Relaxed structures: Nb3Bi

One point defect at a time was put into Nb3Bi: Nb vacancy; Bi vacancy. The perfect cell has 32 atoms. Its lattice was held, and the atoms relaxed.

A neutral Nb vacancy in Nb3Bi (Pm-3n), 32-atom cell, relaxed in r2SCAN (VASP):
{"group": "I-4m2", "cell": {"a": 10.703, "c": 10.703}, "sites": [["Bi", "8i", 0, 0.2427, 0.8822], ["Bi", "8i", 0, 0.249, 0.3791], ["Nb", "2b", 0, 0, 0.5], ["Nb", "2c", 0, 0.5, 0.25], ["Nb", "2d", 0, 0.5, 0.75], ["Nb", "4e", 0, 0, 0.2498], ["Nb", "4f", 0, 0.5, 0.5014], ["Nb", "16j", 0.1244, 0.2514, 0.6273], ["Nb", "16j", 0.1252, 0.254, 0.1317]]}

A neutral Nb vacancy in Nb3Bi (Pm-3n), 32-atom cell, relaxed in PBEsol (VASP):
{"group": "I-4m2", "cell": {"a": 10.612, "c": 10.612}, "sites": [["Bi", "8i", 0, 0.2424, 0.8819], ["Bi", "8i", 0, 0.249, 0.3787], ["Nb", "2b", 0, 0, 0.5], ["Nb", "2c", 0, 0.5, 0.25], ["Nb", "2d", 0, 0.5, 0.75], ["Nb", "4e", 0, 0, 0.2501], ["Nb", "4f", 0, 0.5, 0.5018], ["Nb", "16j", 0.1245, 0.2516, 0.6274], ["Nb", "16j", 0.1254, 0.2537, 0.1309]]}

A neutral Bi vacancy in Nb3Bi (Pm-3n), 32-atom cell, relaxed in r2SCAN (VASP):
{"group": "Im-3", "cell": {"a": 10.703}, "sites": [["Bi", "6b", 0, 0, 0.5], ["Bi", "8c", 0.25, 0.25, 0.25], ["Nb", "24g", 0, 0.2442, 0.1245], ["Nb", "24g", 0, 0.2508, 0.3733]]}

A neutral Bi vacancy in Nb3Bi (Pm-3n), 32-atom cell, relaxed in PBEsol (VASP):
{"group": "Im-3", "cell": {"a": 10.612}, "sites": [["Bi", "6b", 0, 0, 0.5], ["Bi", "8c", 0.25, 0.25, 0.25], ["Nb", "24g", 0, 0.2435, 0.1241], ["Nb", "24g", 0, 0.2509, 0.3734]]}
